Relaxed structures: SrCaNi4F12

Biaxial strain was applied to SrCaNi4F12 in the (001) plane. Positive strain is tensile. Indices refer to the conventional cell of the ordered crystal (C2/m). The atoms and the rest of the lattice relaxed, so that the only stress is the imposed one.

SrCaNi4F12 (C2/m), spin-polarized, relaxed in HSE06 (VASP):
{"group": "C2/m", "cell": {"a": 11.431, "b": 9.104, "c": 5.251, "beta": 117.31}, "sites": [["Ca", "2a", 0, 0, 0], ["F", "4i", 0.1398, 0, 0.7909], ["F", "4i", 0.1444, 0.5, 0.2774], ["F", "8j", 0.1418, 0.1756, 0.3175], ["F", "8j", 0.1424, 0.3175, 0.8255], ["Ni", "8j", 0.248, 0.1666, 0.7486], ["Sr", "2d", 0, 0.5, 0.5]]}

SrCaNi4F12 (C2/m), -1% biaxial strain in the (001) plane, spin-polarized, relaxed in HSE06 (VASP):
{"group": "C2/m", "cell": {"a": 11.316, "b": 9.014, "c": 5.295, "beta": 117.07}, "sites": [["Ca", "2a", 0, 0, 0], ["F", "4i", 0.1392, 0, 0.7919], ["F", "4i", 0.1439, 0.5, 0.2786], ["F", "8j", 0.1414, 0.1752, 0.3207], ["F", "8j", 0.1417, 0.3179, 0.8293], ["Ni", "8j", 0.2479, 0.1674, 0.7485], ["Sr", "2d", 0, 0.5, 0.5]]}

SrCaNi4F12 (C2/m), -1% biaxial strain in the (001) plane, spin-polarized, relaxed in PBEsol (GPAW):
{"group": "C2/m", "cell": {"a": 11.242, "b": 8.92, "c": 5.246, "beta": 116.98}, "sites": [["Ca", "2a", 0, 0, 0], ["F", "4i", 0.1385, 0, 0.791], ["F", "4i", 0.143, 0.5, 0.2778], ["F", "8j", 0.1405, 0.175, 0.3197], ["F", "8j", 0.1406, 0.3175, 0.8297], ["Ni", "8j", 0.2479, 0.1675, 0.7481], ["Sr", "2d", 0, 0.5, 0.5]]}

SrCaNi4F12 (C2/m), -1% biaxial strain in the (001) plane, spin-polarized, relaxed in r2SCAN (VASP):
{"group": "C2/m", "cell": {"a": 11.282, "b": 8.94, "c": 5.258, "beta": 116.95}, "sites": [["Ca", "2a", 0, 0, 0], ["F", "4i", 0.1388, 0, 0.7908], ["F", "4i", 0.1431, 0.5, 0.2763], ["F", "8j", 0.1408, 0.317, 0.8301], ["F", "8j", 0.1408, 0.1753, 0.3204], ["Ni", "8j", 0.2479, 0.1674, 0.7482], ["Sr", "2d", 0, 0.5, 0.5]]}

SrCaNi4F12 (C2/m), +1% biaxial strain in the (001) plane, spin-polarized, relaxed in HSE06 (VASP):
{"group": "C2/m", "cell": {"a": 11.419, "b": 9.196, "c": 5.208, "beta": 116.36}, "sites": [["Ca", "2a", 0, 0, 0], ["F", "4i", 0.1403, 0, 0.4913], ["F", "4i", 0.1448, 0.5, 0.0138], ["F", "8j", 0.1422, 0.176, 0.9701], ["F", "8j", 0.1431, 0.3171, 0.4645], ["Ni", "8j", 0.2481, 0.1659, 0.7475], ["Sr", "2d", 0, 0.5, 0.5]]}

SrCaNi4F12 (C2/m), +1% biaxial strain in the (001) plane, spin-polarized, relaxed in PBEsol (GPAW):
{"group": "C2/m", "cell": {"a": 11.345, "b": 9.1, "c": 5.147, "beta": 116.2}, "sites": [["Ca", "2a", 0, 0, 0], ["F", "4i", 0.1398, 0, 0.4912], ["F", "4i", 0.1436, 0.5, 0.013], ["F", "8j", 0.1414, 0.1757, 0.9703], ["F", "8j", 0.1421, 0.3165, 0.4632], ["Ni", "8j", 0.2482, 0.1659, 0.7481], ["Sr", "2d", 0, 0.5, 0.5]]}

SrCaNi4F12 (C2/m), +1% biaxial strain in the (001) plane, spin-polarized, relaxed in r2SCAN (VASP):
{"group": "C2/m", "cell": {"a": 11.381, "b": 9.12, "c": 5.16, "beta": 116.16}, "sites": [["Ca", "2a", 0, 0, 0], ["F", "4i", 0.1404, 0, 0.4917], ["F", "4i", 0.1432, 0.5, 0.0145], ["F", "8j", 0.1418, 0.1759, 0.9701], ["F", "8j", 0.1421, 0.3159, 0.4632], ["Ni", "8j", 0.2485, 0.1659, 0.7481], ["Sr", "2d", 0, 0.5, 0.5]]}

SrCaNi4F12 (C2/m), +2% biaxial strain in the (001) plane, spin-polarized, relaxed in HSE06 (VASP):
{"group": "C2/m", "cell": {"a": 11.397, "b": 9.287, "c": 5.167, "beta": 115.32}, "sites": [["Ca", "2a", 0, 0, 0], ["F", "4i", 0.1408, 0, 0.4943], ["F", "4i", 0.145, 0.5, 0.0166], ["F", "8j", 0.1426, 0.1763, 0.9744], ["F", "8j", 0.1437, 0.3168, 0.4698], ["Ni", "8j", 0.2481, 0.1652, 0.7476], ["Sr", "2d", 0, 0.5, 0.5]]}

SrCaNi4F12 (C2/m), +2% biaxial strain in the (001) plane, spin-polarized, relaxed in PBEsol (GPAW):
{"group": "C2/m", "cell": {"a": 11.321, "b": 9.19, "c": 5.1, "beta": 115.12}, "sites": [["Ca", "2a", 0, 0, 0], ["F", "4i", 0.1404, 0, 0.4944], ["F", "4i", 0.1436, 0.5, 0.0159], ["F", "8j", 0.1418, 0.176, 0.9751], ["F", "8j", 0.1427, 0.3162, 0.4693], ["Ni", "8j", 0.2484, 0.1651, 0.7483], ["Sr", "2d", 0, 0.5, 0.5]]}

SrCaNi4F12 (C2/m), +2% biaxial strain in the (001) plane, spin-polarized, relaxed in r2SCAN (VASP):
{"group": "C2/m", "cell": {"a": 11.358, "b": 9.21, "c": 5.113, "beta": 115.08}, "sites": [["Ca", "2a", 0, 0, 0], ["F", "4i", 0.1406, 0, 0.4948], ["F", "4i", 0.1435, 0.5, 0.0174], ["F", "8j", 0.1421, 0.1763, 0.975], ["F", "8j", 0.1429, 0.3157, 0.4694], ["Ni", "8j", 0.2485, 0.1651, 0.7481], ["Sr", "2d", 0, 0.5, 0.5]]}

SrCaNi4F12 (C2/m), +2% biaxial strain in the (001) plane, other dimensions held, spin-polarized, relaxed in HSE06 (VASP):
{"group": "C2/m", "cell": {"a": 11.514, "b": 9.287, "c": 5.273, "beta": 116.37}, "sites": [["Ca", "2a", 0, 0, 0], ["F", "4i", 0.1413, 0, 0.4922], ["F", "4i", 0.1464, 0.5, 0.0149], ["F", "8j", 0.1433, 0.1762, 0.9707], ["F", "8j", 0.1446, 0.3177, 0.4663], ["Ni", "8j", 0.248, 0.1659, 0.7473], ["Sr", "2d", 0, 0.5, 0.5]]}

SrCaNi4F12 (C2/m), +2% biaxial strain in the (001) plane, other dimensions held, spin-polarized, relaxed in PBEsol (GPAW):
{"group": "C2/m", "cell": {"a": 11.439, "b": 9.19, "c": 5.217, "beta": 116.24}, "sites": [["Ca", "2a", 0, 0, 0], ["F", "4i", 0.141, 0, 0.4921], ["F", "4i", 0.1454, 0.5, 0.0137], ["F", "8j", 0.1426, 0.1759, 0.971], ["F", "8j", 0.1438, 0.3173, 0.4654], ["Ni", "8j", 0.2481, 0.1659, 0.7478], ["Sr", "2d", 0, 0.5, 0.5]]}

SrCaNi4F12 (C2/m), +2% biaxial strain in the (001) plane, other dimensions held, spin-polarized, relaxed in r2SCAN (VASP):
{"group": "C2/m", "cell": {"a": 11.48, "b": 9.21, "c": 5.231, "beta": 116.22}, "sites": [["Ca", "2a", 0, 0, 0], ["F", "4i", 0.1412, 0, 0.4925], ["F", "4i", 0.1454, 0.5, 0.015], ["F", "8j", 0.1428, 0.1762, 0.9707], ["F", "8j", 0.1439, 0.3169, 0.4651], ["Ni", "8j", 0.2481, 0.166, 0.7477], ["Sr", "2d", 0, 0.5, 0.5]]}
